Computed properties of SrSn5 (Immm)

The starting structure is a calculated one from the Alexandria database (agm003299062).

Structure relaxed by r2SCAN in the program VASP. Relaxed separately: PBEsol (GPAW) and the machine-learned potential PET-MAD-S 1.6.

Computing times, on virtual CPUs of a shared AMD EPYC server
Method | k-points | One run
r2SCAN (VASP) | 9×9×9 | not given
r2SCAN (GPAW) | 9×9×9 | 14 min on 8 CPUs
PBEsol (GPAW) | 9×9×9 | 3.4 min on 6 CPUs
TASK (VASP) | 9×9×9 | not given
PET-MAD-S 1.6 | n/a | under 1 s on 1 CPU
One run is the wall time to compute the 6-atom cell from scratch, at fixed geometry with those k-points, plus any analysis of its bands, orbitals and charges, which differs between methods.

The density of states is a broadened average over interpolated bands, and can be 20% or more from the value at the Fermi level itself.

The crystal is orthorhombic (Immm). Its primitive cell in POSCAR format:
SrSn5
1.0
-2.276 3.5609 5.4659
2.276 -3.5609 5.4659
2.276 3.5609 -5.4659
Sr Sn
1 5
Direct
0 0 0
0.5 0 0.5
0.5425 0.3355 0.2071
0.4575 0.6645 0.7929
0.1284 0.3355 0.7929
0.8716 0.6645 0.2071

At 0 K, PBEsol finds no imaginary vibration at the zone centre.

Property | r2SCAN | PBEsol | PET-MAD-S 1.6
Formation energy (eV/atom) | −0.236 | −0.317 | −0.243
Volume per atom (Å³) | 29.53 | 28.23 | 29.49
Bulk modulus (GPa) | n/a | n/a | 39
Density of states at E_F (states/eV per atom) | 0.43 | 0.46 | n/a
Highest phonon at Γ (cm⁻¹) | n/a | 136 | 142

It has no band gap in r2SCAN, and the states at the Fermi level are mainly Sn p.